Ba2TiO3H (Immm)

Ba2TiO3H was derived from Ba2VO3H (Immm) by replacing V by Ti.

Method
We optimised the atoms and lattice with plane-wave r2SCAN, keeping the symmetry. For comparison we relaxed it with the hybrid HSE06, PBEsol and the machine-learned potential SevenNet-l3i5.

Computing times, on virtual CPUs of a shared AMD EPYC server
Method | k-points | One run
r2SCAN | 6×6×6 | 2.1 min on 1 CPU
PBEsol | 6×6×6 | 2 min on 1 CPU
r2SCAN (second run) | 6×6×6 | 93 s on 1 CPU
HSE06 | 6×6×6 | 3.2 min on 8 CPUs
SevenNet-l3i5 | n/a | 1.1 s on 1 CPU
PBEsol+DMFT (w2dynamics) | 10×10×10 | not given
One run is the wall time to compute the 14-atom cell from scratch, at fixed geometry with those k-points, plus any analysis of its bands, orbitals and charges, which differs between methods. DMFT's k-points and times are for primitive cells, which can have fewer atoms, and one run covers its bands and all the iterations of its loop.

HSE06 tends to make a metal's bands too wide and its moments too large, so a GGA is often nearer to measurement. The density of states is a broadened average over interpolated bands, and can be 20% or more from the value at the Fermi level itself.

Properties
Property | r2SCAN | HSE06 | PBEsol | SevenNet-l3i5
Formation energy (eV/atom) | −2.545 | −2.385 | −2.417 | n/a
Volume per atom (Å³) | 15.26 | 15.23 | 14.81 | 15.89
Bulk modulus (GPa) | 95 | 94 | 98 | 84
Density of states within 0.4 eV of E_F (states/eV per atom) | 0.32 | 0.12 | 0.35 | n/a
Shear modulus (GPa) | 46 | 49 | 48 | 40
Debye temperature from elasticity (K) | 380 | 389 | 386 | 353

It has no band gap in r2SCAN, and the states at the Fermi level are mainly Ti d. It has none in HSE06 either. Dynamical mean-field theory (PBEsol+DMFT in w2dynamics; U = 4.6 eV and J = 0.57 eV on Ti d; a static U of 8 eV on O p) describes the paramagnet at 600 K. Such results depend on U and J, and some true Mott insulators stay metals. The paramagnet is a metal whose quasiparticles are damped, so its mass enhancement is rough. It has a mass enhancement of 2.8 and unscreened d moments of up to 0.7 μB.

Stability
At 0 K, PBEsol finds no imaginary vibration at the zone centre, though SevenNet-l3i5 finds it unstable, with imaginary vibration at the zone centre (down to 528i cm⁻¹).

Structure
The crystal is orthorhombic (Immm). Its 14-atom cell in extended XYZ format, in Å:
14
Lattice="3.9219 -4.0783 0 3.9219 4.0783 0 1.961 -2.0391 6.6784" pbc="T T T"
H 5.883 0 0
H 1.961 0 0
O 3.922 -2.039 0
O 3.922 -4.078 1.971
O 1.961 -2.039 4.707
O 3.922 2.039 0
O 3.922 0 1.971
O 5.883 -2.039 4.707
Ti 0 0 0
Ti 3.922 0 0
Ba 3.922 -4.078 4.736
Ba 1.961 -2.039 1.943
Ba 3.922 0 4.736
Ba 5.883 -2.039 1.943